Relaxed structures: Fe2PtNi

Biaxial strain was applied to Fe2PtNi in the (010) plane. Positive strain is tensile. Indices refer to the conventional cell of the ordered crystal (Pmmm). On the tetragonal axes of the simpler crystal in which Ni and Pt aren't told apart, (010) is of the type {001}. The atoms and the rest of the lattice relaxed, so that the only stress is the imposed one.

Fe2PtNi (Pmmm), -1.6% biaxial strain in the (010) plane, spin-polarized, relaxed in PBEsol (VASP):
{"group": "Pmmm", "cell": {"a": 2.567, "b": 3.679, "c": 5.065}, "sites": [["Fe", "2q", 0, 0, 0.2355], ["Ni", "1f", 0.5, 0.5, 0], ["Pt", "1h", 0.5, 0.5, 0.5]]}

Fe2PtNi (Pmmm), -0.8% biaxial strain in the (010) plane, spin-polarized, relaxed in PBEsol (VASP):
{"group": "Pmmm", "cell": {"a": 2.588, "b": 3.649, "c": 5.107}, "sites": [["Fe", "2q", 0, 0, 0.2346], ["Ni", "1f", 0.5, 0.5, 0], ["Pt", "1h", 0.5, 0.5, 0.5]]}

Fe2PtNi (Pmmm), +0.8% biaxial strain in the (010) plane, spin-polarized, relaxed in PBEsol (VASP):
{"group": "Pmmm", "cell": {"a": 2.63, "b": 3.586, "c": 5.189}, "sites": [["Fe", "2q", 0, 0, 0.2326], ["Ni", "1f", 0.5, 0.5, 0], ["Pt", "1h", 0.5, 0.5, 0.5]]}

Fe2PtNi (Pmmm), +1.6% biaxial strain in the (010) plane, spin-polarized, relaxed in PBEsol (VASP):
{"group": "Pmmm", "cell": {"a": 2.651, "b": 3.554, "c": 5.23}, "sites": [["Fe", "2q", 0, 0, 0.2316], ["Ni", "1f", 0.5, 0.5, 0], ["Pt", "1h", 0.5, 0.5, 0.5]]}

Fe2PtNi (Pmmm), +1.6% biaxial strain in the (010) plane, other dimensions held, spin-polarized, relaxed in PBEsol (VASP):
{"group": "Pmmm", "cell": {"a": 2.651, "b": 3.618, "c": 5.23}, "sites": [["Fe", "2q", 0, 0, 0.2334], ["Ni", "1f", 0.5, 0.5, 0], ["Pt", "1h", 0.5, 0.5, 0.5]]}
